Relaxed structures: GaAl3O6

In GaAl3O6, one Al atom in 12 (site 2 of 3) was replaced by Ge, Er or Pb. All runs used one cell of 40 atoms, in which the atoms and the lattice relaxed.

GaAl3O6 (R3), relaxed in r2SCAN+rVV10 (VASP):
{"group": "R3", "cell": {"a": 4.809, "c": 13.077}, "sites": [["Al", "3a", 0, 0, 0.3492], ["Al", "3a", 0, 0, 0.6482], ["Al", "3a", 0, 0, 0.853], ["Ga", "3a", 0, 0, 0.1425], ["O", "9b", 0.024, 0.6708, 0.9193], ["O", "9b", 0.0414, 0.3592, 0.4164]]}

Ge substituting for Al (site 2 of 3) in GaAl3O6 (R3), 1 in 12, spin-polarized, relaxed in PBEsol (VASP):
{"group": "R3", "cell": {"a": 9.729, "c": 13.223}, "sites": [["Al", "3a", 0, 0, 0.3519], ["Al", "3a", 0, 0, 0.6515], ["Al", "9b", 0.0045, 0.503, 0.3503], ["Al", "9b", 0.1663, 0.3334, 0.4792], ["Al", "9b", 0.1665, 0.3343, 0.9839], ["Ga", "3a", 0, 0, 0.8584], ["Ga", "9b", 0.1679, 0.8312, 0.192], ["Ge", "3a", 0, 0, 0.1388], ["O", "9b", 0.0006, 0.6559, 0.7492], ["O", "9b", 0.012, 0.19, 0.0778], ["O", "9b", 0.0199, 0.34, 0.5818], ["O", "9b", 0.022, 0.8423, 0.5838], ["O", "9b", 0.156, 0.0036, 0.7468], ["O", "9b", 0.1566, 0.154, 0.2558], ["O", "9b", 0.1601, 0.6803, 0.5844], ["O", "9b", 0.166, 0.4895, 0.0814]]}

Ge substituting for Al (site 2 of 3) in GaAl3O6 (R3), 1 in 12, spin-polarized, relaxed in r2SCAN+rVV10 (VASP):
{"group": "R3", "cell": {"a": 9.687, "c": 13.174}, "sites": [["Al", "3a", 0, 0, 0.3514], ["Al", "3a", 0, 0, 0.6515], ["Al", "9b", 0.0045, 0.5029, 0.3502], ["Al", "9b", 0.1664, 0.3335, 0.4795], ["Al", "9b", 0.1665, 0.3344, 0.9837], ["Ga", "3a", 0, 0, 0.8579], ["Ga", "9b", 0.1686, 0.8309, 0.1913], ["Ge", "3a", 0, 0, 0.1385], ["O", "9b", 0.0005, 0.6562, 0.7493], ["O", "9b", 0.0121, 0.191, 0.0778], ["O", "9b", 0.02, 0.3402, 0.5819], ["O", "9b", 0.0222, 0.8428, 0.5841], ["O", "9b", 0.1562, 0.0037, 0.747], ["O", "9b", 0.157, 0.1544, 0.2559], ["O", "9b", 0.1599, 0.6801, 0.5847], ["O", "9b", 0.1661, 0.4901, 0.0815]]}

Pb substituting for Al (site 2 of 3) in GaAl3O6 (R3), 1 in 12, spin-polarized, relaxed in PBEsol (VASP):
{"group": "R3", "cell": {"a": 9.827, "c": 13.287}, "sites": [["Al", "3a", 0, 0, 0.3515], ["Al", "3a", 0, 0, 0.6521], ["Al", "9b", 0.0008, 0.4991, 0.145], ["Al", "9b", 0.0095, 0.5053, 0.3497], ["Al", "9b", 0.1666, 0.3381, 0.9829], ["Ga", "3a", 0, 0, 0.8585], ["Ga", "9b", 0.1697, 0.8287, 0.1923], ["O", "9b", 0.0004, 0.842, 0.2581], ["O", "9b", 0.0022, 0.6571, 0.7511], ["O", "9b", 0.0129, 0.2142, 0.0772], ["O", "9b", 0.02, 0.3375, 0.5802], ["O", "9b", 0.0225, 0.8432, 0.5847], ["O", "9b", 0.1551, 0.0062, 0.7471], ["O", "9b", 0.1614, 0.6796, 0.5879], ["O", "9b", 0.1692, 0.4954, 0.0817], ["Pb", "3a", 0, 0, 0.1247]]}

Pb substituting for Al (site 2 of 3) in GaAl3O6 (R3), 1 in 12, spin-polarized, relaxed in r2SCAN+rVV10 (VASP):
{"group": "R3", "cell": {"a": 9.787, "c": 13.237}, "sites": [["Al", "3a", 0, 0, 0.3515], ["Al", "3a", 0, 0, 0.6521], ["Al", "9b", 0.0008, 0.4992, 0.1452], ["Al", "9b", 0.0096, 0.5053, 0.3496], ["Al", "9b", 0.1662, 0.3381, 0.9826], ["Ga", "3a", 0, 0, 0.8582], ["Ga", "9b", 0.1702, 0.8288, 0.1916], ["O", "9b", 0.0023, 0.6575, 0.7513], ["O", "9b", 0.0128, 0.2153, 0.0772], ["O", "9b", 0.0202, 0.3378, 0.5801], ["O", "9b", 0.0224, 0.8434, 0.585], ["O", "9b", 0.1552, 0.0064, 0.7472], ["O", "9b", 0.1583, 0.158, 0.2578], ["O", "9b", 0.1613, 0.6792, 0.5884], ["O", "9b", 0.1693, 0.4962, 0.0818], ["Pb", "3a", 0, 0, 0.1251]]}
